Relaxed structures: SiO2

One point defect at a time was put into SiO2: O vacancy; Si vacancy; F interstitial. The perfect cell has 24 atoms. Its lattice was held, and the atoms relaxed.

A neutral O vacancy in SiO2 (P42/mnm), 24-atom cell, relaxed in PBE (VASP):
{"group": "Imm2", "cell": {"a": 5.987, "b": 10.774, "c": 5.987}, "sites": [["O", "2a", 0, 0, 0.2998], ["O", "2b", 0, 0.5, 0.3067], ["O", "2b", 0, 0.5, 0.6923], ["O", "4d", 0, 0.2473, 0.3076], ["O", "4d", 0, 0.2515, 0.6944], ["O", "8e", 0.1924, 0.124, 0.9923], ["O", "8e", 0.1933, 0.3762, 0.0033], ["Si", "2a", 0, 0, 0.0069], ["Si", "2b", 0, 0.5, 0.0008], ["Si", "4d", 0, 0.1188, 0.5085], ["Si", "4d", 0, 0.2502, 0.001], ["Si", "4d", 0, 0.3742, 0.4975]]}

A neutral Si vacancy in SiO2 (P42/mnm), 24-atom cell, spin-polarized, relaxed in PBE (VASP):
{"group": "Immm", "cell": {"a": 5.987, "b": 5.987, "c": 10.774}, "sites": [["O", "4e", 0.194, 0, 0], ["O", "4f", 0.1837, 0, 0.5], ["O", "8l", 0, 0.2909, 0.1354], ["O", "8l", 0, 0.3075, 0.3749], ["O", "8m", 0.1963, 0, 0.2527], ["Si", "2b", 0, 0.5, 0.5], ["Si", "4i", 0, 0, 0.1247], ["Si", "4i", 0, 0, 0.3753], ["Si", "4j", 0, 0.5, 0.2426]]}

A neutral F interstitial in SiO2 (P42/mnm), 24-atom cell, spin-polarized, relaxed in PBE (VASP):
25
Lattice="0 -4.2335 4.2335 0 -4.2335 -4.2335 5.3869 4.2335 0" pbc="T T T"
F 3.337 -2.323 -3.493
O 4.116 -0.529 -3.307
O 2.221 -3.501 -2.709
Si 1.271 -2.168 -2.083
Si 4.144 -2.027 -2.056
O 2.681 -1.38 -1.344
O 0.07 -5.532 -1.249
O 4.021 -3.366 -0.864
O 4.038 0.68 -0.904
O 1.284 -3.383 -0.696
Si 2.69 -4.189 0.032
Si 5.379 -4.184 -0.022
Si 2.646 -0.124 -0.018
Si 5.373 -0.003 0.069
O 1.258 -0.988 0.714
O 4.016 -0.836 0.816
O 1.364 -5.074 0.863
O 2.678 -2.906 1.309
O 5.348 -2.86 1.273
O 0.027 -2.971 1.381
Si 1.366 -2.128 2.125
Si 4.016 -2.14 2.142
O 2.69 -1.291 2.952
O 5.326 -1.298 2.952
O 1.364 -3.451 3.413
